Crystal record: Cu6AlGa (Pmm2)

Cu6AlGa was derived from Cu6SnSi (Pmm2; itself made from Cu6SnGe by substitution) by replacing Si by Ga, then replacing Sn by Al.

Method
The geometry is from PBEsol (VASP, 500 eV cutoff) under symmetry constraints. Values from the machine-learned potential SevenNet-l3i5 follow a separate relaxation.

Computing times, on virtual CPUs of a shared server
Method | k-points | One run
PBEsol (VASP) | 9×7×8 | 3.9 min on 1 CPU
SevenNet-l3i5 | n/a | under 1 s on 1 CPU
One run is the wall time to compute the 8-atom cell from scratch, at fixed geometry with those k-points, plus any analysis of its bands, orbitals and charges, which differs between methods.

The density of states is a broadened average over interpolated bands, and can be 20% or more from the value at the Fermi level itself.

Structure
The crystal is orthorhombic (Pmm2). Its primitive cell in POSCAR format:
Cu6AlGa
1.0
0 4.1753 0
5.1428 0 0
0 0 -4.476
Ga Cu Al
1 6 1
Direct
0.5 0.5 0.6657
0.5 0.7513 0.1646
0 0.2503 0.8363
0 0.7497 0.8363
0.5 0.2487 0.1646
0 0.5 0.3325
0.5 0 0.6674
0 0 0.3328

Properties
Formation energy (eV/atom): PBEsol gives −0.162, SevenNet-l3i5 gives −0.160
Volume per atom (Å³): PBEsol gives 12.01, SevenNet-l3i5 gives 12.46
Bulk modulus (GPa): SevenNet-l3i5 gives 134
Density of states at E_F (states/eV per atom): PBEsol gives 0.32

It has no band gap in PBEsol, and the states at the Fermi level are mainly Cu d and Cu p.

Stability
At 0 K, SevenNet-l3i5 finds no imaginary vibration in a supercell of 64 atoms.